Crystal record: MoFe3Si2 (P4/mmm)

MoFe3Si2 was modelled from WFe3Si2 (P4/mmm) by replacing W by Mo.

Structure relaxed by r2SCAN in our DFT code. Relaxed separately: the hybrid HSE06 (our DFT code), PBEsol (our DFT code) and the machine-learned potential MACE-MPA-0.

Computing times, on virtual CPUs of a shared AMD EPYC server
Method | k-points | One run
r2SCAN (our DFT code) | 15×15×5 | 52 s on 1 CPU
r2SCAN (GPAW) | 15×15×5 | not given
PBEsol (our DFT code) | 15×15×5 | 40 s on 1 CPU
SCAN (GPAW) | 15×15×5 | not given
MS-B86bl (VASP) | 15×15×5 | not given
HSE06 (our DFT code) | 12×12×4 | 50 s on 4 CPUs
HISS (our DFT code) | 12×12×4 | 49 s on 4 CPUs
MACE-MPA-0 | n/a | under 1 s on 1 CPU
One run is the wall time to compute the 6-atom cell from scratch, at fixed geometry with those k-points, plus any analysis of its bands, orbitals and charges, which differs between methods.

The properties listed below are for a state with no moment on Fe. HSE06 tends to make a metal's bands too wide and its moments too large, so a GGA is often nearer to measurement. The density of states is a broadened average over interpolated bands, and can be 20% or more from the value at the Fermi level itself.

The crystal is tetragonal, P4/mmm (No. 123), with a = 2.715 Å, c = 8.961 Å. Its sites are Si 2g (0, 0, 0.345); Fe 1d (1/2, 1/2, 1/2), 2h (1/2, 1/2, 0.199); Mo 1a (0, 0, 0).

Property | r2SCAN | HSE06 | PBEsol | MACE-MPA-0
Formation energy (eV/atom) | −0.105 | 0.240 | −0.456 | −0.339
Volume per atom (Å³) | 11.01 | 10.80 | 10.96 | 11.01
Bulk modulus (GPa) | n/a | 298 | 279 | 226
Density of states at E_F (states/eV per atom) | 0.44 | 0.27 | 0.57 | n/a
Shear modulus (GPa) | n/a | n/a | 151 | 128
Debye temperature from elasticity (K) | n/a | n/a | 644 | 594
Highest phonon at Γ (cm⁻¹) | 470 | 483 | 448 | 319

It has no band gap in r2SCAN, and the states at the Fermi level are mainly Fe d and Mo d. It has none in HSE06 or HISS either.

At 0 K, r2SCAN finds no imaginary vibration at the zone centre.